HfZrTi2Pd2 (I4/mmm)

HfZrTi2Pd2 was built from ZrTiPd (P4/mmm) by replacing 50% of the Zr by Hf in an ordered pattern.

How was it computed?
We optimised the atoms and lattice with plane-wave r2SCAN in VASP, keeping the symmetry. For comparison we relaxed it with PBEsol (Quantum ESPRESSO) and the machine-learned potential PET-OMat-S.

Computing times, on virtual CPUs of a shared Intel Xeon server
Method | k-points | One run
r2SCAN (VASP) | 8×8×8 | not given
PBEsol (Quantum ESPRESSO) | 8×8×8 | 5.3 min on 16 CPUs
MS-B86bl (VASP) | 8×8×8 | not given
PET-OMat-S | n/a | under 1 s on 1 CPU
One run is the wall time to compute the 12-atom cell from scratch, at fixed geometry with those k-points, plus any analysis of its bands, orbitals and charges, which differs between methods.

The density of states is a broadened average over interpolated bands, and can be 20% or more from the value at the Fermi level itself.

Where are the atoms?
data_HfZrTi2Pd2
_symmetry_space_group_name_H-M 'I4/mmm'
_symmetry_Int_Tables_number 139
_cell_length_a 4.504
_cell_length_b 4.504
_cell_length_c 21.069
_cell_angle_alpha 90
_cell_angle_beta 90
_cell_angle_gamma 90
loop_
_atom_site_label
_atom_site_fract_x
_atom_site_fract_y
_atom_site_fract_z
Ti1 0 0.5 0.0748
Hf1 0 0 0.165
Zr1 0 0 0.3355
Pd1 0 0 0
Pd2 0 0 0.5
Pd3 0 0.5 0.25

What does the calculation predict?
Property | Method and value
Formation energy (eV/atom) | r2SCAN gives −0.474, PBEsol gives −0.473, PET-OMat-S gives −0.465
Volume per atom (Å³) | r2SCAN gives 17.81, PBEsol gives 17.35, PET-OMat-S gives 18.03
Bulk modulus (GPa) | PET-OMat-S gives 129
Density of states within 0.4 eV of E_F (states/eV per atom) | r2SCAN gives 0.70, PBEsol gives 0.76

It has no band gap in r2SCAN.

What is known of its stability?
At 0 K, PET-OMat-S finds no imaginary vibration in a supercell of 48 atoms.